Relaxed structures: Pd4Bi3

One point defect at a time was put into Pd4Bi3: Pd vacancy (14-fold site); C interstitial. The perfect cell has 35 atoms. Its lattice was held, and the atoms relaxed.

Pd4Bi3 (I4/mmm), relaxed in r2SCAN:
{"group": "I4/mmm", "cell": {"a": 3.559, "c": 22.237}, "sites": [["Bi", "2a", 0, 0, 0], ["Bi", "4e", 0, 0, 0.1541], ["Pd", "4e", 0, 0, 0.2831], ["Pd", "4e", 0, 0, 0.4218]]}

A neutral Pd vacancy (14-fold site) in Pd4Bi3 (I4/mmm), 35-atom cell, relaxed in r2SCAN:
{"group": "I4", "cell": {"a": 7.958, "c": 22.237}, "sites": [["Bi", "2a", 0, 0, 0.6458], ["Bi", "2a", 0, 0, 0.7989], ["Bi", "2a", 0, 0, 0.9537], ["Bi", "8c", 0.0995, 0.2999, 0.4544], ["Bi", "8c", 0.0997, 0.3008, 0.3006], ["Bi", "8c", 0.1016, 0.299, 0.146], ["Pd", "2a", 0, 0, 0.0833], ["Pd", "2a", 0, 0, 0.3792], ["Pd", "2a", 0, 0, 0.5174], ["Pd", "8c", 0.0866, 0.2993, 0.8763], ["Pd", "8c", 0.0954, 0.3026, 0.5838], ["Pd", "8c", 0.1017, 0.304, 0.7221], ["Pd", "8c", 0.1018, 0.298, 0.0169]]}

A neutral Pd vacancy (14-fold site) in Pd4Bi3 (I4/mmm), 35-atom cell, relaxed in PBEsol:
{"group": "I4", "cell": {"a": 7.869, "c": 22.107}, "sites": [["Bi", "2a", 0, 0, 0.6464], ["Bi", "2a", 0, 0, 0.7992], ["Bi", "2a", 0, 0, 0.9527], ["Bi", "8c", 0.1, 0.2999, 0.4537], ["Bi", "8c", 0.1002, 0.3001, 0.3004], ["Bi", "8c", 0.101, 0.2984, 0.1467], ["Pd", "2a", 0, 0, 0.0826], ["Pd", "2a", 0, 0, 0.3789], ["Pd", "2a", 0, 0, 0.5175], ["Pd", "8c", 0.091, 0.3012, 0.8767], ["Pd", "8c", 0.0956, 0.3025, 0.5835], ["Pd", "8c", 0.1001, 0.302, 0.722], ["Pd", "8c", 0.1014, 0.298, 0.0172]]}

A neutral C interstitial in Pd4Bi3 (I4/mmm), 35-atom cell, relaxed in r2SCAN:
36
Lattice="-3.559 -7.1181 0 7.1181 -3.559 0 -1.7795 5.3386 11.1183" pbc="T T T"
C 1.78 -7.118 1.343
Pd -1.78 -5.339 1.654
Pd 5.397 -5.162 1.75
Pd 1.721 -1.956 1.75
Pd 1.748 -5.141 1.836
Pd 5.37 -1.977 1.836
Bi -0.06 -7.119 3.43
Bi 3.619 -7.117 3.43
Bi 3.559 -3.559 3.509
Bi -0.049 -3.54 3.458
Bi 0.049 -0.019 3.458
Pd 1.779 -5.424 4.8
Pd -1.78 -5.339 4.814
Pd -1.78 -1.774 4.828
Pd 1.78 -1.785 4.828
Pd 5.339 -1.694 4.8
Pd -3.534 -3.562 6.299
Pd 0.015 -3.597 6.277
Pd 3.559 -3.559 6.304
Pd -0.015 0.038 6.277
Pd 3.534 0.003 6.299
Bi 1.804 -5.351 7.66
Bi -1.747 -1.779 7.652
Bi 1.747 -1.78 7.652
Bi -1.804 1.792 7.66
Bi 1.78 1.78 7.67
Pd 0.024 -3.64 9.33
Pd -3.559 0 9.345
Pd -0.024 0.081 9.33
Pd 3.555 0.059 9.355
Pd 0.004 3.5 9.355
Bi -1.871 -1.781 11.003
Bi 1.871 -1.779 11.003
Bi -1.781 1.823 11.076
Bi 1.78 1.78 11.089
Bi -1.778 5.295 11.076

A neutral C interstitial in Pd4Bi3 (I4/mmm), 35-atom cell, relaxed in PBEsol:
36
Lattice="-3.519 -7.038 0 7.038 -3.519 0 -1.7595 5.2785 11.0537" pbc="T T T"
C 1.76 -7.038 1.428
Pd -1.76 -5.279 1.656
Pd 5.322 -5.125 1.728
Pd 1.716 -1.913 1.728
Pd 1.726 -5.057 1.8
Pd 5.312 -1.981 1.8
Bi -0.056 -7.041 3.39
Bi 3.575 -7.035 3.39
Bi -0.055 -3.496 3.421
Bi 0.055 -0.023 3.421
Bi 3.519 -3.519 3.466
Pd -1.76 -5.279 4.794
Pd 1.755 -5.344 4.774
Pd -1.763 -1.75 4.806
Pd 1.763 -1.769 4.806
Pd 5.283 -1.694 4.774
Pd -3.506 -3.519 6.248
Pd 0.011 -3.546 6.235
Pd -0.011 0.027 6.235
Pd 3.506 0 6.248
Pd 3.519 -3.519 6.258
Bi 1.777 -5.286 7.629
Bi -1.737 -1.763 7.625
Bi 1.737 -1.756 7.625
Bi -1.777 1.767 7.629
Bi 1.76 1.759 7.632
Pd 0.022 -3.574 9.286
Pd -3.519 0 9.309
Pd 3.518 0.046 9.296
Pd -0.022 0.055 9.286
Pd 0.001 3.473 9.296
Bi -1.834 -1.771 10.944
Bi 1.834 -1.748 10.944
Bi -1.78 1.798 11.012
Bi 1.76 1.76 11.011
Bi -1.739 5.24 11.012
